Relaxed structures: TiMoN2

The amount of C in strained TiMoN2 was varied, by putting it in place of one N atom in cells of 36, 16 and 8 atoms. In each cell the atoms and the lattice normal to the strained plane relaxed.

TiMoN2 (P-6m2), under +0.8% of biaxial strain in the (0001) plane, relaxed in PBE (VASP):
{"group": "P-6m2", "cell": {"a": 2.889, "c": 5.567}, "sites": [["Mo", "1a", 0, 0, 0], ["N", "2h", "1/3", "2/3", 0.2447], ["Ti", "1b", 0, 0, 0.5]]}

C substituting for N in TiMoN2 (P-6m2), under +0.8% of biaxial strain in the (0001) plane, 5.56% C, relaxed in PBE (VASP):
{"group": "R3m", "cell": {"a": 8.668, "c": 16.729}, "sites": [["C", "3a", 0, 0, 0.6357], ["Mo", "9b", 0.2218, 0.1109, 0.8891], ["Mo", "9b", 0.2222, 0.1111, 0.5556], ["Mo", "9b", 0.2222, 0.4444, 0.8888], ["N", "3a", 0, 0, 0.141], ["N", "3a", 0, 0, 0.3034], ["N", "3a", 0, 0, 0.4741], ["N", "3a", 0, 0, 0.8085], ["N", "3a", 0, 0, 0.9705], ["N", "18c", 0, 0.3325, 0.8076], ["N", "18c", 0.0006, 0.3334, 0.9701], ["Ti", "9b", 0.2221, 0.4442, 0.389], ["Ti", "9b", 0.2221, 0.4443, 0.7223], ["Ti", "9b", 0.2222, 0.4444, 0.0554]]}

C substituting for N in TiMoN2 (P-6m2), under +0.8% of biaxial strain in the (0001) plane, 12.5% C, relaxed in PBE (VASP):
{"group": "P3m1", "cell": {"a": 5.779, "c": 5.581}, "sites": [["C", "1a", 0, 0, 0.7585], ["Mo", "1b", "1/3", "2/3", 0.9997], ["Mo", "3d", 0.3328, 0.1664, 0.9997], ["N", "1a", 0, 0, 0.2419], ["N", "3d", 0.0031, 0.5015, 0.2436], ["N", "3d", 0.5003, 0.0006, 0.7568], ["Ti", "1b", "1/3", "2/3", 0.4997], ["Ti", "3d", 0.3332, 0.1666, 0.5]]}

C substituting for N in TiMoN2 (P-6m2), under +0.8% of biaxial strain in the (0001) plane, 25% C, relaxed in PBE (VASP):
8
Lattice="1.4447 2.5022 0 -2.8893 0 0 0 0 11.1688" pbc="T T T"
N 0 1.668 1.33
Ti -1.445 0.834 2.808
C 0 1.668 4.232
Mo -1.445 0.834 5.585
N 0 1.668 6.978
Ti -1.445 0.834 8.364
N 0 1.668 9.805
Mo -1.445 0.834 11.158
